Computed properties of Ga3Se3S (R-3m)

Ga3Se3S was built from In3S4 (Fd-3m) by replacing 75% of the S by Se in an ordered pattern, then replacing In by Ga.

Method
r2SCAN: meta-GGA DFT (our DFT code), gave the structure
PBEsol: plane-wave DFT (our DFT code), relaxed for itself
SevenNet-0: machine-learned potential, relaxed for itself
TM: meta-GGA DFT (VASP), relaxed for itself

Computing times, on virtual CPUs of a shared AMD EPYC server
Method | k-points | One run
r2SCAN (our DFT code) | 5×5×5 | 1.7 min on 1 CPU
PBEsol (our DFT code) | 5×5×5 | 44 s on 1 CPU
SCAN (VASP) | 5×5×5 | not given
TM (VASP) | 5×5×5 | not given
HSE06 (our DFT code) | 5×5×5 | 71 s on 12 CPUs
SevenNet-0 | n/a | under 1 s on 1 CPU
One run is the wall time to compute the 14-atom cell from scratch, at fixed geometry with those k-points, plus any analysis of its bands, orbitals and charges, which differs between methods.

The formation energy's elemental references include the S8 molecule. TM is Tao and Mo's meta-GGA, which comes from an expansion of the density matrix. The density of states is a broadened average over interpolated bands, and can be 20% or more from the value at the Fermi level itself.

Structure
The crystal is trigonal, R-3m (No. 166, hexagonal axes), with a = 7.547 Å, c = 18.441 Å. Its sites are Se 18h (0.1598, 0.3195, 0.0843); S 6c (0, 0, 0.2397); Ga 6c (0, 0, 0.3656), 9d (0, 1/2, 1/2), 3a (0, 0, 0).

Properties
Formation energy (eV/atom): r2SCAN gives −0.526, PBEsol gives −0.456, SevenNet-0 gives −0.463, TM gives −0.460
Volume per atom (Å³): r2SCAN gives 21.66, PBEsol gives 21.37, SevenNet-0 gives 22.49, TM gives 21.22
Bulk modulus (GPa): r2SCAN gives 68, PBEsol gives 67, SevenNet-0 gives 53
Density of states within 0.4 eV of E_F (states/eV per atom): r2SCAN gives 0.26, PBEsol gives 0.27, TM gives 0.27
Shear modulus (GPa): r2SCAN gives 24, PBEsol gives 20, SevenNet-0 gives 13
Debye temperature from elasticity (K): r2SCAN gives 255, PBEsol gives 234, SevenNet-0 gives 191

It has no band gap in r2SCAN, and the states at the Fermi level are mainly Ga s and Se p. It has none in HSE06 either.

Stability
At 0 K, PBEsol finds no imaginary vibration at the zone centre, though SevenNet-0 finds a vibration that is very soft or unstable.